Relaxed structures: Mn3Fe3Co

Films of Mn3Fe3Co with (11-20) faces were cut to different thicknesses. Each has the bulk's composition, and bare surfaces. The in-plane lattice was held at the bulk's, and all atoms relaxed.

Mn3Fe3Co (R3m), spin-polarized, not the ground state, relaxed in r2SCAN (doubtful):
{"group": "R3m", "cell": {"a": 2.662, "c": 44.907}, "sites": [["Co", "3a", 0, 0, 0.4265], ["Fe", "3a", 0, 0, 0.2867], ["Fe", "3a", 0, 0, 0.5723], ["Fe", "3a", 0, 0, 0.7164], ["Mn", "3a", 0, 0, 0.002], ["Mn", "3a", 0, 0, 0.1378], ["Mn", "3a", 0, 0, 0.8582]]}

The (11-20) surface of Mn3Fe3Co (R3m), 3.6 Å film, spin-polarized, not the ground state, relaxed in PBEsol (doubtful):
21
Lattice="13.9839 -0.002 0 -0.4202 4.1804 0 0 0 15.425" pbc="T T F"
Mn 7.754 1.221 6.334
Mn -0.144 2.167 6.356
Mn 5.686 2.934 6.351
Fe 10.066 0.384 6.547
Fe 11.468 2.904 6.545
Fe 1.98 0.954 6.553
Co 3.629 4.066 6.585
Mn 5.948 0.86 7.713
Fe 12.003 0.943 7.713
Co 3.91 1.962 7.713
Fe 9.518 2.345 7.713
Fe 1.8 3.057 7.713
Mn 7.606 3.414 7.713
Mn 13.556 4.123 7.713
Co 3.629 4.066 8.84
Fe 10.066 0.384 8.878
Fe 1.98 0.954 8.872
Fe 11.468 2.904 8.88
Mn 7.754 1.221 9.091
Mn -0.144 2.167 9.069
Mn 5.686 2.934 9.074

The (11-20) surface of Mn3Fe3Co (R3m), 3.6 Å film, spin-polarized, not the ground state, relaxed in r2SCAN (doubtful):
21
Lattice="14.7081 -0.0521 0 -0.4569 4.5455 0 0 0 15.425" pbc="T T F"
Mn 8.316 1.544 6.246
Mn -0.192 2.257 6.295
Mn 5.798 3.069 6.265
Fe 10.555 0.15 6.532
Fe 2.166 0.908 6.482
Fe 12.219 3.55 6.517
Co 3.695 4.282 6.618
Mn 6.097 0.85 7.713
Fe 12.526 1.336 7.713
Co 3.926 2.024 7.713
Fe 10.26 2.377 7.713
Fe 1.799 3.131 7.713
Mn 8.024 3.773 7.713
Mn -0.397 4.522 7.713
Co 3.695 4.282 8.807
Fe 10.555 0.15 8.893
Fe 2.166 0.908 8.943
Fe 12.219 3.55 8.908
Mn -0.192 2.257 9.13
Mn 8.316 1.544 9.179
Mn 5.798 3.069 9.16

The (11-20) surface of Mn3Fe3Co (R3m), 4.9 Å film, spin-polarized, not the ground state, relaxed in PBEsol (doubtful):
28
Lattice="13.9839 -0.002 0 -0.4202 4.1804 0 0 0 16.6376" pbc="T T F"
Mn 7.801 1.282 6.416
Mn 5.655 2.917 6.374
Fe 10.044 0.321 6.516
Fe 1.992 0.974 6.545
Mn -0.189 2.064 6.512
Fe 11.552 3.02 6.543
Co 3.596 4.048 6.612
Mn 7.639 3.408 7.531
Mn 5.933 0.828 7.562
Mn 13.564 4.131 7.573
Co 3.855 1.951 7.668
Fe 9.668 2.309 7.705
Fe 11.9 1.005 7.75
Fe 1.726 3.08 7.755
Fe 9.878 0.219 8.933
Fe 1.937 0.99 8.883
Fe 11.69 3.095 8.888
Co 3.644 4.041 8.97
Mn 7.849 1.317 9.107
Mn 13.774 2.041 9.064
Mn 5.723 2.918 9.075
Co 3.806 1.958 10.025
Fe 11.762 0.93 10.095
Fe 9.834 2.411 10.121
Fe 1.781 3.065 10.092
Mn -0.399 4.155 10.125
Mn 7.591 3.372 10.221
Mn 5.865 0.827 10.264

The (11-20) surface of Mn3Fe3Co (R3m), 4.9 Å film, spin-polarized, not the ground state, relaxed in r2SCAN (doubtful):
28
Lattice="14.7081 -0.0521 0 -0.4569 4.5455 0 0 0 16.6376" pbc="T T F"
Mn 8.304 1.585 6.118
Mn 5.808 3.144 6.063
Mn -0.183 2.209 6.218
Fe 2.219 0.932 6.414
Fe 10.592 0.256 6.473
Fe 12.154 3.38 6.51
Co 3.706 4.263 6.792
Fe 12.512 1.215 7.647
Co 3.943 2.065 7.563
Mn 8.048 3.794 7.601
Mn -0.426 4.455 7.64
Mn 6.098 0.94 7.654
Fe 10.252 2.4 7.654
Fe 1.797 3.139 7.701
Fe 2.025 0.866 8.937
Fe 10.48 0.127 8.984
Mn 8.276 1.522 9.037
Mn -0.198 2.182 8.998
Mn 5.869 3.213 8.983
Fe 12.284 3.488 8.991
Co 3.714 4.338 9.075
Co 3.934 1.99 9.845
Fe 12.383 1.108 10.127
Fe 10.363 2.528 10.164
Fe 1.991 3.205 10.224
Mn -0.412 4.482 10.42
Mn 8.076 3.858 10.52
Mn 6.036 0.872 10.575

The (11-20) surface of Mn3Fe3Co (R3m), 6.1 Å film, spin-polarized, not the ground state, relaxed in PBEsol (doubtful):
35
Lattice="13.9839 -0.002 0 -0.4202 4.1804 0 0 0 17.8501" pbc="T T F"
Mn 5.666 2.817 6.426
Fe 10.025 0.341 6.51
Fe 1.972 0.905 6.485
Mn 7.802 1.363 6.475
Mn -0.188 2.106 6.455
Fe 11.58 3.188 6.524
Co 3.579 3.923 6.601
Mn 5.909 0.706 7.627
Mn 7.673 3.482 7.648
Fe 11.89 1.14 7.717
Co 3.812 1.819 7.681
Fe 9.728 2.368 7.716
Fe 1.716 3.025 7.698
Mn 13.551 4.172 7.689
Fe 9.952 0.271 8.925
Fe 1.892 0.918 8.925
Mn 7.861 1.401 8.925
Mn -0.205 2.091 8.925
Mn 5.731 2.782 8.925
Fe 11.687 3.23 8.925
Co 3.604 3.906 8.925
Fe 11.89 1.14 10.134
Fe 9.728 2.368 10.134
Mn 5.909 0.706 10.223
Co 3.812 1.819 10.169
Fe 1.716 3.025 10.152
Mn 7.673 3.482 10.202
Mn 13.551 4.172 10.162
Co 3.579 3.923 11.249
Fe 10.025 0.341 11.34
Fe 11.58 3.188 11.326
Fe 1.972 0.905 11.365
Mn 7.802 1.363 11.375
Mn -0.188 2.106 11.395
Mn 5.666 2.817 11.424

The (11-20) surface of Mn3Fe3Co (R3m), 6.1 Å film, spin-polarized, not the ground state, relaxed in r2SCAN (doubtful):
35
Lattice="14.7081 -0.0521 0 -0.4569 4.5455 0 0 0 17.8501" pbc="T T F"
Mn 8.349 1.552 6.029
Mn 5.724 2.992 6.016
Mn -0.171 2.271 6.133
Fe 2.204 1.015 6.382
Fe 10.608 0.213 6.45
Fe 12.198 3.465 6.458
Co 3.662 4.236 6.662
Mn 0.091 0.027 7.548
Mn 6.104 0.816 7.498
Mn 8.02 3.747 7.503
Fe 12.512 1.311 7.622
Co 3.947 2.021 7.614
Fe 10.264 2.375 7.607
Fe 1.809 3.177 7.645
Fe 10.493 0.069 8.925
Fe 2.089 0.94 8.925
Mn 8.27 1.466 8.925
Mn -0.206 2.281 8.925
Mn 5.81 3.068 8.925
Fe 12.253 3.63 8.925
Co 3.733 4.328 8.925
Fe 12.512 1.311 10.228
Co 3.947 2.021 10.236
Fe 10.264 2.375 10.243
Fe 1.809 3.177 10.205
Mn 0.091 0.027 10.303
Mn 8.02 3.747 10.347
Mn 6.104 0.816 10.352
Co 3.662 4.236 11.188
Fe 10.608 0.213 11.4
Fe 12.198 3.465 11.392
Fe 2.204 1.015 11.468
Mn -0.171 2.271 11.718
Mn 8.349 1.552 11.821
Mn 5.724 2.992 11.834
